Relaxed structures: Ag2GeTe3

Films of Ag2GeTe3 with (010) faces were cut to different thicknesses. Each has the bulk's composition, and bare surfaces. Indices refer to the conventional cell of the ordered crystal (Cc). The in-plane lattice was held at the bulk's, and all atoms relaxed.

Ag2GeTe3 (Cc), relaxed in r2SCAN:
{"group": "Cc", "cell": {"a": 7.615, "b": 13.541, "c": 7.635, "beta": 107.46}, "sites": [["Ag", "4a", 0.0094, 0.0905, 0.0104], ["Ag", "4a", 0.4824, 0.2392, 0.9871], ["Ge", "4a", 0.474, 0.0815, 0.478], ["Te", "4a", 0.1037, 0.2622, 0.8676], ["Te", "4a", 0.1151, 0.4251, 0.3499], ["Te", "4a", 0.1197, 0.085, 0.39]]}

Ag2GeTe3 (Cc), relaxed in HSE06:
{"group": "Cc", "cell": {"a": 7.63, "b": 13.607, "c": 7.606, "beta": 106.98}, "sites": [["Ag", "4a", 0.0156, 0.2601, 0.5109], ["Ag", "4a", 0.4907, 0.4083, 0.4907], ["Ge", "4a", 0.0279, 0.4192, 0.0234], ["Te", "4a", 0.3785, 0.4157, 0.1089], ["Te", "4a", 0.3884, 0.0736, 0.1539], ["Te", "4a", 0.3946, 0.2355, 0.6294]]}

The (010) surface of Ag2GeTe3 (Cc), 6.7 Å film, relaxed in r2SCAN:
12
Lattice="7.6354 0.0529 0 -2.3383 7.2486 0 0 0 17.6134" pbc="T T F"
Te 0.333 2.643 6.193
Te 2.496 6.264 6.493
Ge 2.328 3.83 7.217
Ag 7.134 0.283 7.459
Te 4.262 2.922 8.595
Ag -0.584 3.753 8.574
Ag 4.403 0.155 9.04
Te -0.724 6.519 9.019
Ag 2.147 3.881 10.154
Ge 7.315 0.232 10.396
Te -0.152 2.613 11.121
Te 2.981 6.294 11.42

The (010) surface of Ag2GeTe3 (Cc), 6.7 Å film, relaxed in PBEsol:
12
Lattice="7.5964 0.0006 0 -2.3755 7.1703 0 0 0 17.6134" pbc="T T F"
Te 0.309 2.55 6.159
Te 2.394 6.174 6.625
Ge 2.251 3.716 7.354
Ag 7.065 0.281 7.511
Ag -0.552 3.73 8.484
Te 4.289 2.879 8.7
Te -0.697 6.464 8.913
Ag 4.434 0.145 9.13
Ag 2.079 3.866 10.103
Ge 7.237 0.131 10.259
Te -0.216 2.589 10.989
Te 2.919 6.135 11.455

The (010) surface of Ag2GeTe3 (Cc), 6.7 Å film, relaxed in HSE06:
12
Lattice="7.6068 0.0772 0 -2.3067 7.2722 0 0 0 17.6134" pbc="T T F"
Te 0.301 2.828 6.248
Te 2.63 6.301 6.368
Ge 2.415 3.898 7.098
Ag 7.276 0.323 7.174
Te 4.12 2.839 8.612
Ag -0.771 3.639 8.709
Ag 1.879 7.314 8.904
Te -0.837 6.437 9.002
Ag 2.319 3.921 10.439
Ge 7.372 0.301 10.516
Te -0.02 2.626 11.245
Te 2.951 6.503 11.366

The (010) surface of Ag2GeTe3 (Cc), 13.3 Å film, relaxed in r2SCAN:
24
Lattice="7.6354 0.0529 0 -2.3383 7.2486 0 0 0 24.2735" pbc="T T F"
Te 0.256 2.719 6.137
Te 2.491 6.326 6.316
Ge 2.249 3.932 7.112
Ag 7.106 0.311 7.282
Ag -0.823 3.735 8.455
Te 4.058 2.988 8.62
Ag 4.063 0.225 8.757
Te -0.928 6.469 8.963
Te -0.015 2.663 10.944
Ag 2.626 3.49 10.957
Te 2.991 6.385 11.042
Ge 0.227 0.09 11.083
Ge 4.045 0.116 13.19
Te -0.827 6.359 13.231
Te 3.803 2.689 13.33
Ag 6.444 3.517 13.316
Te 2.89 6.495 15.311
Ag 0.246 0.199 15.517
Te 0.241 2.961 15.653
Ag 2.995 3.762 15.819
Ag 3.289 0.285 16.992
Ge 6.067 3.959 17.161
Te -1.326 6.299 17.958
Te 4.074 2.746 18.136

The (010) surface of Ag2GeTe3 (Cc), 13.3 Å film, relaxed in PBEsol:
24
Lattice="7.5964 0.0006 0 -2.3755 7.1703 0 0 0 24.2735" pbc="T T F"
Te 0.221 2.565 6.279
Te 2.373 6.209 6.476
Ag 7.009 0.183 7.413
Ge 2.146 3.829 7.371
Ag -0.7 3.771 8.517
Ag 4.096 0.276 8.844
Te 4.134 2.983 8.75
Te -0.905 6.451 8.971
Ag 2.525 3.429 10.926
Te -0.088 2.654 10.99
Te 2.896 6.241 11.033
Ge 0.206 0.068 11.094
Ge 4.004 0.069 13.179
Te -0.902 6.24 13.24
Te 3.71 2.654 13.284
Ag 6.324 3.429 13.347
Te 2.893 6.452 15.303
Ag 0.298 0.276 15.429
Te 0.336 2.982 15.523
Ag 3.099 3.771 15.757
Ag 3.21 0.183 16.861
Ge 5.945 3.83 16.902
Te -1.425 6.209 17.798
Te 4.02 2.565 17.994

The (010) surface of Ag2GeTe3 (Cc), 13.3 Å film, relaxed in HSE06:
24
Lattice="7.6068 0.0772 0 -2.3067 7.2722 0 0 0 24.2735" pbc="T T F"
Te 0.281 2.883 6.073
Te 2.621 6.383 6.273
Ge 2.323 4.002 7.031
Ag 7.246 0.449 7.147
Ag -0.937 3.607 8.457
Te 3.966 2.909 8.596
Ag 3.884 0.121 8.685
Te -1.01 6.386 8.972
Te 0.055 2.668 10.926
Ag 2.69 3.583 11
Te 2.993 6.481 11.047
Ge 0.222 0.109 11.078
Ge 4.025 0.148 13.195
Te -0.811 6.443 13.226
Te 3.858 2.706 13.347
Ag -1.113 3.544 13.273
Te 2.794 6.425 15.301
Ag 0.081 0.082 15.589
Te 0.163 2.87 15.678
Ag 2.867 3.645 15.817
Ag 3.443 0.41 17.127
Ge 6.126 4.041 17.243
Te -1.182 6.344 18.001
Te 4.085 2.922 18.201

The (010) surface of Ag2GeTe3 (Cc), 20.0 Å film, relaxed in r2SCAN:
36
Lattice="7.6354 0.0529 0 -2.3383 7.2486 0 0 0 30.9337" pbc="T T F"
Te 0.224 2.743 6.08
Te 2.436 6.36 6.29
Ge 2.211 3.958 7.067
Ag 7.065 0.337 7.222
Ag -0.828 3.771 8.402
Te 4.047 3.013 8.544
Ag 4.039 0.249 8.754
Te -0.963 6.504 8.895
Te -0.054 2.685 10.899
Ag 2.586 3.476 10.852
Ge 0.185 0.112 11.014
Te 2.953 6.398 11.038
Te -0.853 6.37 13.141
Ge 3.995 0.165 13.17
Te 3.825 2.737 13.213
Ag 6.473 3.558 13.307
Te 2.803 6.495 15.293
Ag 0.126 0.098 15.353
Te 0.154 2.844 15.641
Ag 2.774 3.749 15.581
Ag 1.486 7.156 17.627
Te -1.161 6.334 17.721
Te 4.134 2.772 17.792
Ge -0.992 3.762 17.764
Te 0.305 2.748 19.896
Ge 2.834 3.763 19.92
Te 2.595 6.336 20.034
Ag 5.234 7.127 20.081
Te 4.024 2.906 22.039
Ag -0.948 3.846 22.179
Te -0.94 6.611 22.39
Ag 4.159 0.173 22.531
Ag 2.078 3.935 23.712
Ge 7.198 0.36 23.867
Te -0.213 2.709 24.644
Te 2.873 6.393 24.854

The (010) surface of Ag2GeTe3 (Cc), 20.0 Å film, relaxed in PBEsol:
36
Lattice="7.5964 0.0006 0 -2.3755 7.1703 0 0 0 30.9337" pbc="T T F"
Te 0.236 2.554 6.272
Te 2.34 6.236 6.531
Ag 6.999 0.189 7.433
Ge 2.126 3.844 7.404
Ag -0.681 3.803 8.484
Te 4.156 3 8.727
Ag 4.091 0.296 8.913
Te -0.913 6.467 8.992
Ag 2.499 3.42 10.853
Te -0.103 2.656 10.96
Ge 0.16 0.071 11.101
Te 2.847 6.252 11.12
Ge 3.941 0.136 13.24
Te 3.742 2.721 13.207
Ag 6.352 3.505 13.291
Te -0.952 6.276 13.254
Ag 0.099 0.135 15.403
Te 2.731 6.429 15.379
Ag 2.709 3.721 15.53
Te 0.121 2.843 15.554
Ag 1.366 7.09 17.643
Te 4.034 2.691 17.68
Ge -1.045 3.721 17.694
Te -1.244 6.306 17.727
Te 0.236 2.666 19.813
Ge 2.77 3.656 19.833
Te 2.507 6.242 19.974
Ag 5.11 7.005 20.081
Te 4.073 2.882 21.941
Ag -0.895 3.881 22.02
Te -0.83 6.585 22.207
Ag 4.305 0.218 22.45
Ge 7.112 0.259 23.529
Ag 2.013 3.774 23.501
Te -0.27 2.651 24.403
Te 2.846 6.14 24.662
